Relaxed structures: LaYCo4Au4As4

In LaYCo4Au4As4, every Au atom was replaced by Cu, Cd or Pt. Each began in the structure of LaYCo4Au4As4, and the atoms and the lattice relaxed within its symmetry.

LaYCo4Cd4As4 (Pm), held on the lattice of LaYCo4Au4As4, relaxed in PBEsol:
{"group": "Pm", "cell": {"a": 7.502, "b": 3.754, "c": 8.368, "beta": 96.03}, "sites": [["As", "1a", 0.1755, 0, 0.1834], ["As", "1a", 0.8021, 0, 0.7454], ["As", "1b", 0.3024, 0.5, 0.7206], ["As", "1b", 0.6452, 0.5, 0.2808], ["Cd", "1a", 0.394, 0, 0.9492], ["Cd", "1a", 0.7385, 0, 0.0628], ["Cd", "1a", 0.8805, 0, 0.3899], ["Cd", "1b", 0.1373, 0.5, 0.4333], ["Co", "1a", 0.1047, 0, 0.6881], ["Co", "1b", 0.346, 0.5, 0.1963], ["Co", "1b", 0.6201, 0.5, 0.8142], ["Co", "1b", 0.8407, 0.5, 0.5943], ["La", "1a", 0.482, 0, 0.5061], ["Y", "1b", 0.0309, 0.5, 0.9355]]}
